Relaxed structures: Cs3NaMoWO8

Biaxial strain was applied to Cs3NaMoWO8 in the (0001) plane. Positive strain is tensile. The atoms and the rest of the lattice relaxed, so that the only stress is the imposed one.

Cs3NaMoWO8 (P3m1), relaxed in r2SCAN (our DFT code):
{"group": "P3m1", "cell": {"a": 6.35, "c": 8.246}, "sites": [["Cs", "1a", 0, 0, 0.0014], ["Cs", "1b", "1/3", "2/3", 0.3291], ["Cs", "1c", "2/3", "1/3", 0.6684], ["Mo", "1c", "2/3", "1/3", 0.2351], ["Na", "1a", 0, 0, 0.5021], ["O", "1b", "1/3", "2/3", 0.9788], ["O", "1c", "2/3", "1/3", 0.0224], ["O", "3d", 0.1809, 0.3618, 0.6889], ["O", "3d", 0.3636, 0.1818, 0.3105], ["W", "1b", "1/3", "2/3", 0.7644]]}

Cs3NaMoWO8 (P3m1), relaxed in vdW-DF3-opt1 (Quantum ESPRESSO):
{"group": "P3m1", "cell": {"a": 6.255, "c": 8.144}, "sites": [["Cs", "1a", 0, 0, 0.0013], ["Cs", "1b", "1/3", "2/3", 0.3363], ["Cs", "1c", "2/3", "1/3", 0.6618], ["Mo", "1c", "2/3", "1/3", 0.2295], ["Na", "1a", 0, 0, 0.5008], ["O", "1b", "1/3", "2/3", 0.9892], ["O", "1c", "2/3", "1/3", 0.013], ["O", "3d", 0.1777, 0.3554, 0.6921], ["O", "3d", 0.3584, 0.1792, 0.3072], ["W", "1b", "1/3", "2/3", 0.7702]]}

Cs3NaMoWO8 (P3m1), -1% biaxial strain in the (0001) plane, relaxed in r2SCAN (our DFT code):
{"group": "P3m1", "cell": {"a": 6.286, "c": 8.267}, "sites": [["Cs", "1a", 0, 0, 0.0013], ["Cs", "1b", "1/3", "2/3", 0.3308], ["Cs", "1c", "2/3", "1/3", 0.6666], ["Mo", "1c", "2/3", "1/3", 0.2338], ["Na", "1a", 0, 0, 0.5018], ["O", "1b", "1/3", "2/3", 0.9797], ["O", "1c", "2/3", "1/3", 0.0216], ["O", "3d", 0.1797, 0.3593, 0.6899], ["O", "3d", 0.3611, 0.1806, 0.3096], ["W", "1b", "1/3", "2/3", 0.7659]]}

Cs3NaMoWO8 (P3m1), -1% biaxial strain in the (0001) plane, relaxed in PBEsol (our DFT code):
{"group": "P3m1", "cell": {"a": 6.248, "c": 8.199}, "sites": [["Cs", "1a", 0, 0, 0.0014], ["Cs", "1b", "1/3", "2/3", 0.333], ["Cs", "1c", "2/3", "1/3", 0.6647], ["Mo", "1c", "2/3", "1/3", 0.2307], ["Na", "1a", 0, 0, 0.5015], ["O", "1b", "1/3", "2/3", 0.9849], ["O", "1c", "2/3", "1/3", 0.0165], ["O", "3d", 0.1785, 0.357, 0.6922], ["O", "3d", 0.3591, 0.1796, 0.3072], ["W", "1b", "1/3", "2/3", 0.7689]]}

Cs3NaMoWO8 (P3m1), -1% biaxial strain in the (0001) plane, relaxed in vdW-DF3-opt1 (Quantum ESPRESSO):
{"group": "P3m1", "cell": {"a": 6.192, "c": 8.167}, "sites": [["Cs", "1a", 0, 0, 0.0013], ["Cs", "1b", "1/3", "2/3", 0.3383], ["Cs", "1c", "2/3", "1/3", 0.6596], ["Mo", "1c", "2/3", "1/3", 0.2278], ["Na", "1a", 0, 0, 0.5007], ["O", "1b", "1/3", "2/3", 0.9905], ["O", "1c", "2/3", "1/3", 0.0119], ["O", "3d", 0.1765, 0.353, 0.6933], ["O", "3d", 0.356, 0.178, 0.306], ["W", "1b", "1/3", "2/3", 0.772]]}

Cs3NaMoWO8 (P3m1), -0.5% biaxial strain in the (0001) plane, relaxed in r2SCAN (our DFT code):
{"group": "P3m1", "cell": {"a": 6.318, "c": 8.256}, "sites": [["Cs", "1a", 0, 0, 0.0014], ["Cs", "1b", "1/3", "2/3", 0.3299], ["Cs", "1c", "2/3", "1/3", 0.6675], ["Mo", "1c", "2/3", "1/3", 0.2345], ["Na", "1a", 0, 0, 0.5019], ["O", "1b", "1/3", "2/3", 0.9792], ["O", "1c", "2/3", "1/3", 0.022], ["O", "3d", 0.1803, 0.3606, 0.6894], ["O", "3d", 0.3624, 0.1812, 0.3101], ["W", "1b", "1/3", "2/3", 0.7651]]}

Cs3NaMoWO8 (P3m1), -0.5% biaxial strain in the (0001) plane, relaxed in PBEsol (our DFT code):
{"group": "P3m1", "cell": {"a": 6.279, "c": 8.188}, "sites": [["Cs", "1a", 0, 0, 0.0015], ["Cs", "1b", "1/3", "2/3", 0.3322], ["Cs", "1c", "2/3", "1/3", 0.6656], ["Mo", "1c", "2/3", "1/3", 0.2314], ["Na", "1a", 0, 0, 0.5017], ["O", "1b", "1/3", "2/3", 0.9845], ["O", "1c", "2/3", "1/3", 0.017], ["O", "3d", 0.1791, 0.3582, 0.6917], ["O", "3d", 0.3604, 0.1802, 0.3077], ["W", "1b", "1/3", "2/3", 0.7682]]}

Cs3NaMoWO8 (P3m1), -0.5% biaxial strain in the (0001) plane, relaxed in vdW-DF3-opt1 (Quantum ESPRESSO):
{"group": "P3m1", "cell": {"a": 6.223, "c": 8.155}, "sites": [["Cs", "1a", 0, 0, 0.0014], ["Cs", "1b", "1/3", "2/3", 0.3373], ["Cs", "1c", "2/3", "1/3", 0.6607], ["Mo", "1c", "2/3", "1/3", 0.2287], ["Na", "1a", 0, 0, 0.5007], ["O", "1b", "1/3", "2/3", 0.9898], ["O", "1c", "2/3", "1/3", 0.0125], ["O", "3d", 0.1771, 0.3542, 0.6927], ["O", "3d", 0.3572, 0.1786, 0.3066], ["W", "1b", "1/3", "2/3", 0.7711]]}

Cs3NaMoWO8 (P3m1), +0.5% biaxial strain in the (0001) plane, relaxed in r2SCAN (our DFT code):
{"group": "P3m1", "cell": {"a": 6.381, "c": 8.236}, "sites": [["Cs", "1a", 0, 0, 0.0015], ["Cs", "1b", "1/3", "2/3", 0.3284], ["Cs", "1c", "2/3", "1/3", 0.6691], ["Mo", "1c", "2/3", "1/3", 0.2357], ["Na", "1a", 0, 0, 0.5022], ["O", "1b", "1/3", "2/3", 0.9784], ["O", "1c", "2/3", "1/3", 0.0227], ["O", "3d", 0.1815, 0.3631, 0.6885], ["O", "3d", 0.3649, 0.1824, 0.3109], ["W", "1b", "1/3", "2/3", 0.7638]]}

Cs3NaMoWO8 (P3m1), +0.5% biaxial strain in the (0001) plane, relaxed in PBEsol (our DFT code):
{"group": "P3m1", "cell": {"a": 6.342, "c": 8.167}, "sites": [["Cs", "1a", 0, 0, 0.0016], ["Cs", "1b", "1/3", "2/3", 0.3308], ["Cs", "1c", "2/3", "1/3", 0.6671], ["Mo", "1c", "2/3", "1/3", 0.2326], ["Na", "1a", 0, 0, 0.502], ["O", "1b", "1/3", "2/3", 0.9836], ["O", "1c", "2/3", "1/3", 0.0177], ["O", "3d", 0.1804, 0.3607, 0.6908], ["O", "3d", 0.3629, 0.1814, 0.3085], ["W", "1b", "1/3", "2/3", 0.7669]]}

Cs3NaMoWO8 (P3m1), +0.5% biaxial strain in the (0001) plane, relaxed in vdW-DF3-opt1 (Quantum ESPRESSO):
{"group": "P3m1", "cell": {"a": 6.286, "c": 8.133}, "sites": [["Cs", "1a", 0, 0, 0.0014], ["Cs", "1b", "1/3", "2/3", 0.3354], ["Cs", "1c", "2/3", "1/3", 0.6627], ["Mo", "1c", "2/3", "1/3", 0.2303], ["Na", "1a", 0, 0, 0.501], ["O", "1b", "1/3", "2/3", 0.9886], ["O", "1c", "2/3", "1/3", 0.0135], ["O", "3d", 0.1783, 0.3567, 0.6916], ["O", "3d", 0.3596, 0.1798, 0.3077], ["W", "1b", "1/3", "2/3", 0.7694]]}

Cs3NaMoWO8 (P3m1), +1% biaxial strain in the (0001) plane, relaxed in r2SCAN (our DFT code):
{"group": "P3m1", "cell": {"a": 6.413, "c": 8.227}, "sites": [["Cs", "1a", 0, 0, 0.0016], ["Cs", "1b", "1/3", "2/3", 0.3277], ["Cs", "1c", "2/3", "1/3", 0.6698], ["Mo", "1c", "2/3", "1/3", 0.2362], ["Na", "1a", 0, 0, 0.5024], ["O", "1b", "1/3", "2/3", 0.978], ["O", "1c", "2/3", "1/3", 0.023], ["O", "3d", 0.1822, 0.3643, 0.6881], ["O", "3d", 0.3661, 0.1831, 0.3112], ["W", "1b", "1/3", "2/3", 0.7633]]}

Cs3NaMoWO8 (P3m1), +1% biaxial strain in the (0001) plane, relaxed in PBEsol (our DFT code):
{"group": "P3m1", "cell": {"a": 6.374, "c": 8.157}, "sites": [["Cs", "1a", 0, 0, 0.0017], ["Cs", "1b", "1/3", "2/3", 0.3301], ["Cs", "1c", "2/3", "1/3", 0.6677], ["Mo", "1c", "2/3", "1/3", 0.2332], ["Na", "1a", 0, 0, 0.5021], ["O", "1b", "1/3", "2/3", 0.9832], ["O", "1c", "2/3", "1/3", 0.018], ["O", "3d", 0.181, 0.362, 0.6904], ["O", "3d", 0.3641, 0.1821, 0.3089], ["W", "1b", "1/3", "2/3", 0.7663]]}

Cs3NaMoWO8 (P3m1), +1% biaxial strain in the (0001) plane, relaxed in vdW-DF3-opt1 (Quantum ESPRESSO):
{"group": "P3m1", "cell": {"a": 6.317, "c": 8.123}, "sites": [["Cs", "1a", 0, 0, 0.0014], ["Cs", "1b", "1/3", "2/3", 0.3346], ["Cs", "1c", "2/3", "1/3", 0.6635], ["Mo", "1c", "2/3", "1/3", 0.231], ["Na", "1a", 0, 0, 0.5011], ["O", "1b", "1/3", "2/3", 0.9881], ["O", "1c", "2/3", "1/3", 0.014], ["O", "3d", 0.1789, 0.3579, 0.6911], ["O", "3d", 0.3609, 0.1804, 0.3081], ["W", "1b", "1/3", "2/3", 0.7687]]}

Cs3NaMoWO8 (P3m1), +1% biaxial strain in the (0001) plane, other dimensions held, relaxed in r2SCAN (our DFT code):
{"group": "P3m1", "cell": {"a": 6.413, "c": 8.246}, "sites": [["Cs", "1a", 0, 0, 0.0016], ["Cs", "1b", "1/3", "2/3", 0.3274], ["Cs", "1c", "2/3", "1/3", 0.6701], ["Mo", "1c", "2/3", "1/3", 0.2364], ["Na", "1a", 0, 0, 0.5024], ["O", "1b", "1/3", "2/3", 0.9774], ["O", "1c", "2/3", "1/3", 0.0236], ["O", "3d", 0.1822, 0.3644, 0.6881], ["O", "3d", 0.3662, 0.1831, 0.3113], ["W", "1b", "1/3", "2/3", 0.7631]]}

Cs3NaMoWO8 (P3m1), +1% biaxial strain in the (0001) plane, other dimensions held, relaxed in PBEsol (our DFT code):
{"group": "P3m1", "cell": {"a": 6.374, "c": 8.177}, "sites": [["Cs", "1a", 0, 0, 0.0018], ["Cs", "1b", "1/3", "2/3", 0.3296], ["Cs", "1c", "2/3", "1/3", 0.6681], ["Mo", "1c", "2/3", "1/3", 0.2333], ["Na", "1a", 0, 0, 0.5023], ["O", "1b", "1/3", "2/3", 0.9826], ["O", "1c", "2/3", "1/3", 0.0186], ["O", "3d", 0.181, 0.362, 0.6903], ["O", "3d", 0.3641, 0.1821, 0.3089], ["W", "1b", "1/3", "2/3", 0.7661]]}

Cs3NaMoWO8 (P3m1), +1% biaxial strain in the (0001) plane, other dimensions held, relaxed in vdW-DF3-opt1 (Quantum ESPRESSO):
{"group": "P3m1", "cell": {"a": 6.317, "c": 8.143}, "sites": [["Cs", "1a", 0, 0, 0.0014], ["Cs", "1b", "1/3", "2/3", 0.3342], ["Cs", "1c", "2/3", "1/3", 0.6639], ["Mo", "1c", "2/3", "1/3", 0.2311], ["Na", "1a", 0, 0, 0.5011], ["O", "1b", "1/3", "2/3", 0.9875], ["O", "1c", "2/3", "1/3", 0.0146], ["O", "3d", 0.179, 0.3579, 0.6911], ["O", "3d", 0.3609, 0.1804, 0.3081], ["W", "1b", "1/3", "2/3", 0.7686]]}
